Relaxed structures: In3Ga5P2As6

One point defect at a time was put into In3Ga5P2As6: Ga vacancy (site 1 of 4); Ga vacancy (site 4 of 4); Ga-on-In antisite (next to 3 As and 1 P). The perfect cell has 32 atoms. Its lattice was held, and the atoms relaxed.

In3Ga5P2As6 (C2), relaxed in r2SCAN (VASP):
{"group": "C2", "cell": {"a": 11.546, "b": 11.549, "c": 8.178, "beta": 134.83}, "sites": [["As", "4c", 0.0099, 0.3746, 0.2703], ["As", "4c", 0.2392, 0.125, 0.7288], ["As", "4c", 0.2499, 0.1203, 0.2597], ["Ga", "2a", 0, 0.9957, 0], ["Ga", "2b", 0, 0.5004, 0.5], ["Ga", "2b", 0, 0.9956, 0.5], ["Ga", "4c", 0.2451, 0.7527, 0.495], ["In", "2a", 0, 0.5003, 0], ["In", "4c", 0.2449, 0.7517, 0.9945], ["P", "4c", 0.0095, 0.8797, 0.2595]]}

In3Ga5P2As6 (C2), relaxed in PBEsol (VASP):
{"group": "C2", "cell": {"a": 11.521, "b": 11.523, "c": 8.157, "beta": 134.84}, "sites": [["As", "4c", 0.0105, 0.3746, 0.2707], ["As", "4c", 0.2389, 0.1251, 0.7287], ["As", "4c", 0.2498, 0.1202, 0.2592], ["Ga", "2a", 0, 0.9954, 0], ["Ga", "2b", 0, 0.5006, 0.5], ["Ga", "2b", 0, 0.9951, 0.5], ["Ga", "4c", 0.2444, 0.7524, 0.4947], ["In", "2a", 0, 0.5006, 0], ["In", "4c", 0.245, 0.7522, 0.9946], ["P", "4c", 0.0095, 0.8797, 0.2594]]}

A neutral Ga vacancy (site 1 of 4) in In3Ga5P2As6 (C2), 32-atom cell, relaxed in r2SCAN (VASP):
{"group": "C2", "cell": {"a": 11.6, "b": 11.549, "c": 11.546, "beta": 90.08}, "sites": [["As", "4c", 0.1293, 0.1138, 0.8901], ["As", "4c", 0.1294, 0.6219, 0.3805], ["As", "4c", 0.1326, 0.3741, 0.1273], ["As", "4c", 0.1332, 0.6285, 0.873], ["As", "4c", 0.1348, 0.8755, 0.6274], ["As", "4c", 0.1363, 0.1239, 0.3723], ["Ga", "2b", 0, 0.4949, 0.5], ["Ga", "4c", 0.2443, 0.4931, 0.7494], ["Ga", "4c", 0.247, 0.2529, 0.5006], ["Ga", "4c", 0.2494, 0.0038, 0.7536], ["Ga", "4c", 0.2498, 0.7531, 0.0014], ["In", "2a", 0, 0.5019, 0], ["In", "2b", 0, 0.001, 0.5], ["In", "4c", 0.0077, 0.2456, 0.7525], ["In", "4c", 0.009, 0.7587, 0.2426], ["P", "4c", 0.1269, 0.3775, 0.6183], ["P", "4c", 0.1426, 0.881, 0.1207]]}

A neutral Ga vacancy (site 1 of 4) in In3Ga5P2As6 (C2), 32-atom cell, relaxed in PBEsol (VASP):
{"group": "C2", "cell": {"a": 11.568, "b": 11.523, "c": 11.521, "beta": 90.08}, "sites": [["As", "4c", 0.1237, 0.107, 0.8978], ["As", "4c", 0.13, 0.6218, 0.3793], ["As", "4c", 0.1327, 0.3729, 0.127], ["As", "4c", 0.1337, 0.6302, 0.8735], ["As", "4c", 0.1347, 0.8753, 0.6282], ["As", "4c", 0.1362, 0.1243, 0.3715], ["Ga", "2b", 0, 0.4946, 0.5], ["Ga", "4c", 0.2446, 0.4927, 0.7506], ["Ga", "4c", 0.2468, 0.2532, 0.5008], ["Ga", "4c", 0.2475, 0.0053, 0.756], ["Ga", "4c", 0.2492, 0.2531, 0.9937], ["In", "2a", 0, 0.5025, 0], ["In", "2b", 0, 0.0013, 0.5], ["In", "4c", 0.01, 0.2434, 0.7548], ["In", "4c", 0.0109, 0.7605, 0.2409], ["P", "4c", 0.1269, 0.377, 0.6196], ["P", "4c", 0.1396, 0.8863, 0.1163]]}

A neutral Ga vacancy (site 4 of 4) in In3Ga5P2As6 (C2), 32-atom cell, relaxed in r2SCAN (VASP):
{"group": "C2", "cell": {"a": 11.6, "b": 11.549, "c": 11.546, "beta": 90.08}, "sites": [["As", "4c", 0.0922, 0.3713, 0.8931], ["As", "4c", 0.1126, 0.1244, 0.625], ["As", "4c", 0.1188, 0.6293, 0.1238], ["As", "4c", 0.1195, 0.8703, 0.3752], ["As", "4c", 0.1209, 0.8729, 0.8691], ["As", "4c", 0.1218, 0.3708, 0.3687], ["Ga", "2a", 0, 0.7543, 0], ["Ga", "2b", 0, 0.2535, 0.5], ["Ga", "2b", 0, 0.7416, 0.5], ["Ga", "4c", 0.001, 0.5025, 0.7527], ["Ga", "4c", 0.0086, 0.0018, 0.2484], ["Ga", "4c", 0.2476, 0.742, 0.749], ["In", "4c", 0.236, 0.256, 0.7601], ["In", "4c", 0.2461, 0.5033, 0.5024], ["In", "4c", 0.2481, 0.0024, 0.0078], ["P", "4c", 0.1171, 0.628, 0.63], ["P", "4c", 0.1252, 0.1278, 0.1382]]}

A neutral Ga vacancy (site 4 of 4) in In3Ga5P2As6 (C2), 32-atom cell, relaxed in PBEsol (VASP):
{"group": "C2", "cell": {"a": 11.568, "b": 11.523, "c": 11.521, "beta": 90.08}, "sites": [["As", "4c", 0.0863, 0.3648, 0.8965], ["As", "4c", 0.1133, 0.1252, 0.6253], ["As", "4c", 0.1186, 0.8718, 0.3738], ["As", "4c", 0.1195, 0.6272, 0.1227], ["As", "4c", 0.1218, 0.8738, 0.8701], ["As", "4c", 0.1225, 0.3709, 0.3685], ["Ga", "2a", 0, 0.7538, 0], ["Ga", "2b", 0, 0.2541, 0.5], ["Ga", "2b", 0, 0.7421, 0.5], ["Ga", "4c", 0.0022, 0.5006, 0.7536], ["Ga", "4c", 0.0085, 0.0044, 0.2458], ["Ga", "4c", 0.2478, 0.7416, 0.7501], ["In", "4c", 0.237, 0.2575, 0.7615], ["In", "4c", 0.2458, 0.5039, 0.5029], ["In", "4c", 0.2493, 0.9999, 0.0138], ["P", "4c", 0.1167, 0.6281, 0.6313], ["P", "4c", 0.122, 0.1328, 0.1336]]}

A neutral Ga-on-In antisite (next to 3 As and 1 P) in In3Ga5P2As6 (C2), 32-atom cell, relaxed in r2SCAN (VASP):
32
Lattice="0.0042 -5.7743 5.7999 0.0042 5.7743 5.7999 -11.5464 0 -0.0084" pbc="T T T"
P -1.387 -1.392 1.506
As -10.157 1.387 1.5
As -4.35 1.441 1.575
Ga -5.771 -2.859 2.894
Ga -2.896 -0.051 2.896
Ga -8.663 0.001 2.891
Ga -11.493 2.906 2.949
As -10.102 -1.446 4.225
As -1.449 1.439 4.228
P -4.412 -1.383 4.28
As -7.24 1.455 4.352
P -10.074 4.316 4.356
In -8.634 -2.861 5.826
In -2.907 -2.864 5.765
In -11.523 0.027 5.796
Ga -5.795 -0.023 5.797
Ga -8.684 2.91 5.77
In -2.858 2.912 5.827
Ga -11.516 5.697 5.798
In -5.79 5.762 5.797
P -7.155 -1.389 7.301
As -4.378 1.388 7.301
As -10.016 1.504 7.294
As -7.29 4.269 7.289
As -1.41 -1.446 7.376
Ga 0.006 2.914 8.647
Ga -5.817 -2.856 8.692
Ga -8.637 -0.049 8.694
Ga -2.87 0.003 8.697
As -4.321 -1.443 10.027
As -7.213 1.45 10.025
As -1.351 1.379 10.086

A neutral Ga-on-In antisite (next to 3 As and 1 P) in In3Ga5P2As6 (C2), 32-atom cell, relaxed in PBEsol (VASP):
32
Lattice="0.0042 -5.7617 5.7838 0.0042 5.7617 5.7838 -11.5206 0 -0.0083" pbc="T T T"
P -1.381 -1.387 1.501
As -10.135 1.383 1.496
As -4.34 1.438 1.572
Ga -5.755 -2.846 2.886
Ga -2.887 -0.056 2.887
Ga -8.641 0.004 2.886
Ga -11.462 2.902 2.943
As -10.078 -1.447 4.214
As -1.447 1.437 4.215
P -4.399 -1.379 4.268
As -7.222 1.452 4.341
P -10.052 4.309 4.343
In -2.904 -2.859 5.747
Ga -8.669 2.905 5.75
In -8.611 -2.856 5.816
In -11.499 0.023 5.779
Ga -5.78 -0.028 5.778
In -2.849 2.904 5.818
Ga -11.49 5.686 5.78
In -5.777 5.751 5.78
P -7.138 -1.383 7.281
As -4.372 1.384 7.282
As -9.995 1.499 7.273
As -7.276 4.261 7.267
As -1.41 -1.446 7.356
Ga 0.002 2.906 8.62
Ga -5.808 -2.846 8.667
Ga -8.623 -0.053 8.67
Ga -2.863 0.006 8.673
As -4.308 -1.442 10.001
As -7.197 1.448 9.994
As -1.348 1.377 10.059
